Orthorhombic Pb3Ga8 from first principles

Pb3Ga8 was modelled from Ca3Ga8 (Immm) by replacing Ca by Pb.

r2SCAN: meta-GGA DFT (our DFT code), gave the structure
PBEsol: plane-wave DFT (our DFT code), relaxed for itself
PET-OMat-S: machine-learned potential, relaxed for itself

Computing times, on virtual CPUs of a shared Intel Xeon (Granite Rapids) server
Method | k-points | One run
r2SCAN (our DFT code) | 7×7×7 | 5.5 min on 1 CPU
r2SCAN (VASP) | 7×7×7 | not given
PBEsol (our DFT code) | 7×7×7 | 72 s on 1 CPU
r2SCAN+rVV10 (our DFT code) | 7×7×7 | 3.2 min on 2 CPUs
PET-OMat-S | n/a | under 1 s on 1 CPU
One run is the wall time to compute the 11-atom cell from scratch, at fixed geometry with those k-points, plus any analysis of its bands, orbitals and charges, which differs between methods.

A machine-learned potential finds that this structure, once disturbed, distorts and gains at least 13 meV per atom. The density of states is a broadened average over interpolated bands, and can be 20% or more from the value at the Fermi level itself.

{"space_group": "Immm (No. 71)", "abc_angstrom": [4.286, 4.387, 26.28], "angles": [90, 90, 90], "sites": [["Pb", "2a", 0, 0, 0], ["Pb", "4j", 0.5, 0, 0.1358], ["Ga", "4i", 0, 0, 0.2499], ["Ga", "4i", 0, 0, 0.4527], ["Ga", "4j", 0, 0.5, 0.0968], ["Ga", "4j", 0, 0.5, 0.1918]]}

At 0 K, PET-OMat-S finds it unstable, with imaginary vibration at the zone centre (down to 31i cm⁻¹). In r2SCAN it is unstable against its elements.

Method | Formation energy (eV/atom) | Volume per atom (Å³) | Density of states within 0.4 eV of E_F (states/eV per atom)
r2SCAN | 0.061 | 22.46 | 0.36
PBEsol | 0.040 | 21.91 | 0.39
PET-OMat-S | 0.033 | 23.35 | n/a

It has no band gap in r2SCAN, and the states at the Fermi level are mainly Ga p and Pb p.